Relaxed structures: InAl4PAs4

Films of InAl4PAs4 with (010) faces were cut to different thicknesses. Each has the bulk's composition, and bare surfaces. Indices refer to the conventional cell of the ordered crystal (Cm). The in-plane lattice was held at the bulk's, and all atoms relaxed.

InAl4PAs4 (Cm), relaxed in PBEsol:
{"group": "Cm", "cell": {"a": 13.388, "b": 4.036, "c": 9.902, "beta": 119.56}, "sites": [["Al", "2a", 0.0042, 0, 0.0041], ["Al", "2a", 0.1025, 0.5, 0.3995], ["Al", "2a", 0.3045, 0.5, 0.2079], ["Al", "2a", 0.3913, 0, 0.5957], ["As", "2a", 0.104, 0.5, 0.1515], ["As", "2a", 0.3095, 0.5, 0.9646], ["As", "2a", 0.4043, 0, 0.356], ["As", "2a", 0.4867, 0.5, 0.7456], ["In", "2a", 0.1972, 0, 0.7917], ["P", "2a", 0.1958, 0, 0.5333]]}

The (010) surface of InAl4PAs4 (Cm), 4.0 Å film, relaxed in HSE06:
20
Lattice="12.1288 -0.0019 0 -2.7046 9.5459 0 0 0 15.0179" pbc="T T F"
As 5.285 2.538 6.186
As 6.426 6.339 6.166
As 10.588 0.534 6.318
As -0.271 4.382 6.368
P 1.14 8.06 6.361
In 3.602 0.857 7.247
Al 4.904 4.729 7.162
Al 6.224 8.531 7.196
Al 10.317 2.738 7.305
Al -0.418 6.625 7.308
Al 6.999 1.851 7.709
Al 2.901 7.512 7.713
Al 1.512 3.759 7.822
In 8.314 5.629 7.771
Al -2.513 9.503 7.856
As 4.441 9.154 8.65
P 8.557 3.286 8.657
As 3.171 5.307 8.699
As 9.997 7.31 8.831
As 1.714 1.567 8.852

The (010) surface of InAl4PAs4 (Cm), 4.0 Å film, relaxed in PBEsol:
20
Lattice="12.1029 0 0 -2.6973 9.5275 0 0 0 15.0179" pbc="T T F"
As 5.27 2.539 6.183
As 6.402 6.329 6.172
As 10.546 0.535 6.291
As -0.278 4.378 6.335
P 1.143 8.048 6.343
Al 4.896 4.717 7.198
Al 6.213 8.516 7.226
In 3.606 0.852 7.263
Al 10.308 2.732 7.315
Al -0.404 6.609 7.316
Al 6.996 1.845 7.702
Al 2.908 7.496 7.703
Al 1.51 3.752 7.792
In 8.308 5.615 7.754
Al -2.504 9.481 7.82
P 8.543 3.284 8.675
As 3.146 5.299 8.726
As 4.425 9.142 8.683
As 1.7 1.565 8.846
As 9.973 7.303 8.835

The (010) surface of InAl4PAs4 (Cm), 4.0 Å film, relaxed in r2SCAN:
20
Lattice="12.126 -0.0026 0 -2.7045 9.543 0 0 0 15.0179" pbc="T T F"
As 5.287 2.539 6.191
As 6.426 6.339 6.169
As 10.586 0.532 6.332
As -0.276 4.379 6.379
P 1.138 8.055 6.358
In 3.604 0.857 7.247
Al 4.906 4.729 7.157
Al 6.222 8.527 7.195
Al 10.311 2.736 7.305
Al -0.421 6.622 7.303
Al 6.994 1.849 7.714
Al 2.896 7.509 7.712
Al 1.511 3.757 7.823
In 8.315 5.627 7.771
Al -2.51 9.501 7.861
As 4.435 9.149 8.639
P 8.553 3.282 8.66
As 3.17 5.305 8.686
As 1.716 1.568 8.848
As 9.998 7.31 8.827

The (010) surface of InAl4PAs4 (Cm), 6.1 Å film, relaxed in HSE06:
30
Lattice="12.1288 -0.0019 0 -2.7046 9.5459 0 0 0 17.0358" pbc="T T F"
As 6.635 6.274 6.156
As 10.732 0.481 6.302
As 5.567 2.471 6.275
As -0.042 4.287 6.307
P 1.394 7.949 6.385
In 3.605 0.838 6.795
Al 10.282 2.782 6.93
Al 4.916 4.732 6.867
Al -0.418 6.602 6.909
Al 6.195 8.544 6.882
Al 11.833 0.113 8.518
As 1.727 1.531 8.518
Al 6.596 2.032 8.518
P 8.62 3.324 8.518
Al 1.073 3.911 8.518
As 3.18 5.27 8.518
In 7.845 5.793 8.518
As 10.003 7.317 8.518
Al 2.446 7.646 8.518
As 4.465 9.139 8.518
Al 10.282 2.782 10.106
Al -0.418 6.602 10.126
In 3.605 0.838 10.241
Al 4.916 4.732 10.169
Al 6.195 8.544 10.154
As 10.732 0.481 10.734
As -0.042 4.287 10.729
P 1.394 7.949 10.651
As 5.567 2.471 10.76
As 6.635 6.274 10.88

The (010) surface of InAl4PAs4 (Cm), 6.1 Å film, relaxed in PBEsol:
30
Lattice="12.1029 0 0 -2.6973 9.5275 0 0 0 17.0358" pbc="T T F"
As 6.636 6.258 6.147
As 10.717 0.479 6.288
As 5.566 2.462 6.266
As -0.032 4.276 6.292
P 1.403 7.931 6.372
In 3.608 0.834 6.817
Al 10.267 2.778 6.945
Al 4.915 4.722 6.884
Al -0.412 6.587 6.926
Al 6.189 8.524 6.899
Al 11.78 0.126 8.518
As 1.711 1.532 8.518
Al 6.563 2.037 8.518
P 8.589 3.327 8.518
Al 1.048 3.912 8.518
As 3.161 5.263 8.518
In 7.809 5.79 8.518
As 9.967 7.313 8.518
Al 2.425 7.638 8.518
As 4.445 9.127 8.518
Al 10.267 2.778 10.09
Al -0.412 6.587 10.109
Al 6.189 8.524 10.137
In 3.608 0.834 10.218
Al 4.915 4.722 10.152
As 10.717 0.479 10.747
As -0.032 4.276 10.744
P 1.403 7.931 10.664
As 5.566 2.462 10.77
As 6.636 6.258 10.889

The (010) surface of InAl4PAs4 (Cm), 6.1 Å film, relaxed in r2SCAN:
30
Lattice="12.126 -0.0026 0 -2.7045 9.543 0 0 0 17.0358" pbc="T T F"
As 6.628 6.274 6.156
As 10.726 0.482 6.305
As 5.567 2.471 6.278
As -0.046 4.287 6.31
P 1.394 7.944 6.386
In 3.605 0.838 6.794
Al 10.278 2.781 6.923
Al 4.914 4.73 6.86
Al -0.42 6.599 6.903
Al 6.192 8.543 6.875
Al 11.831 0.112 8.518
As 1.722 1.533 8.518
Al 6.597 2.026 8.518
P 8.62 3.32 8.518
Al 1.075 3.91 8.518
As 3.184 5.265 8.518
In 7.843 5.793 8.518
As 10.005 7.316 8.518
Al 2.451 7.641 8.518
As 4.469 9.133 8.518
Al 10.278 2.781 10.113
Al -0.42 6.599 10.132
In 3.605 0.838 10.242
Al 4.914 4.73 10.176
Al 6.192 8.543 10.16
P 1.394 7.944 10.65
As 10.726 0.482 10.731
As -0.046 4.287 10.726
As 5.567 2.471 10.758
As 6.628 6.274 10.88

The (010) surface of InAl4PAs4 (Cm), 8.1 Å film, relaxed in HSE06:
40
Lattice="12.1288 -0.0019 0 -2.7046 9.5459 0 0 0 19.0536" pbc="T T F"
As 6.62 6.275 6.125
As 10.728 0.475 6.281
As 5.571 2.482 6.251
As -0.057 4.287 6.286
P 1.416 7.953 6.378
In 3.671 0.826 6.908
Al 4.965 4.721 6.97
Al -0.345 6.581 7.014
Al 6.253 8.517 6.987
Al 10.351 2.745 7.063
In 7.958 5.738 8.347
Al 11.936 0.053 8.378
Al 6.679 1.999 8.396
Al 1.156 3.894 8.388
Al 2.534 7.643 8.424
As 1.771 1.519 8.529
P 8.682 3.282 8.606
As 3.221 5.263 8.576
As -2.048 7.288 8.579
As 4.532 9.126 8.586
P 1.265 8.056 10.447
As 10.637 0.489 10.477
As 5.369 2.514 10.475
As -0.18 4.354 10.468
As 6.483 6.291 10.525
Al 9.951 2.869 10.629
In 3.246 0.966 10.706
Al 4.519 4.827 10.675
Al -0.738 6.773 10.658
Al 5.868 8.666 10.666
Al 7.072 1.808 12.039
Al 2.934 7.519 11.991
Al 1.541 3.745 12.066
In 8.384 5.598 12.145
Al -2.452 9.495 12.083
P 8.833 3.179 12.676
As 3.312 5.248 12.773
As -1.846 7.256 12.803
As 4.655 9.059 12.768
As 1.907 1.503 12.929

The (010) surface of InAl4PAs4 (Cm), 8.1 Å film, relaxed in PBEsol:
40
Lattice="12.1029 0 0 -2.6973 9.5275 0 0 0 19.0536" pbc="T T F"
As 6.622 6.26 6.127
As 5.567 2.477 6.243
As 10.706 0.475 6.264
As -0.051 4.275 6.268
P 1.423 7.936 6.368
In 3.678 0.821 6.938
Al 4.971 4.71 7.002
Al -0.334 6.562 7.038
Al 6.252 8.497 7.017
Al 10.339 2.74 7.085
Al 11.894 0.057 8.369
Al 6.655 2 8.395
Al 1.142 3.893 8.381
In 7.935 5.731 8.36
Al 2.522 7.631 8.425
As 1.757 1.518 8.529
P 8.656 3.281 8.614
As 3.206 5.255 8.586
As -2.051 7.279 8.586
As 4.514 9.114 8.597
P 1.255 8.045 10.44
As 10.606 0.491 10.467
As 5.349 2.515 10.468
As -0.188 4.35 10.456
As 6.46 6.282 10.524
Al 9.922 2.868 10.628
In 3.232 0.967 10.694
Al 4.494 4.821 10.684
Al -0.745 6.764 10.659
Al 5.845 8.656 10.672
Al 7.066 1.798 12.015
Al 1.549 3.733 12.037
Al 2.939 7.503 11.969
In 8.381 5.585 12.115
Al -2.429 9.474 12.052
P 8.823 3.172 12.686
As 3.306 5.238 12.79
As -1.833 7.241 12.811
As 4.652 9.039 12.786
As 1.919 1.496 12.926

The (010) surface of InAl4PAs4 (Cm), 8.1 Å film, relaxed in r2SCAN:
40
Lattice="12.126 -0.0026 0 -2.7045 9.543 0 0 0 19.0536" pbc="T T F"
As 6.617 6.274 6.127
As 10.725 0.474 6.289
As 5.575 2.482 6.259
As -0.06 4.285 6.292
P 1.417 7.948 6.378
In 3.672 0.827 6.906
Al 10.341 2.746 7.049
Al 4.962 4.72 6.959
Al -0.35 6.58 7.001
Al 6.247 8.517 6.975
Al 11.933 0.052 8.383
Al 6.678 1.995 8.403
Al 1.155 3.893 8.391
In 7.954 5.738 8.352
Al 2.538 7.638 8.424
As 1.768 1.52 8.524
P 8.682 3.278 8.605
As 3.222 5.258 8.568
As -2.045 7.287 8.57
As 4.533 9.121 8.578
P 1.267 8.051 10.449
As 10.638 0.485 10.486
As 5.37 2.514 10.483
As -0.178 4.351 10.475
As 6.478 6.29 10.53
Al 9.953 2.865 10.63
In 3.244 0.968 10.702
Al 4.518 4.825 10.67
Al -0.737 6.768 10.651
Al 5.866 8.663 10.663
Al 2.926 7.519 12.004
Al 7.065 1.807 12.053
Al 1.537 3.746 12.078
In 8.383 5.597 12.148
Al -2.453 9.493 12.094
P 8.832 3.175 12.676
As 3.31 5.247 12.765
As -1.84 7.255 12.795
As 4.65 9.056 12.762
As 1.907 1.504 12.926
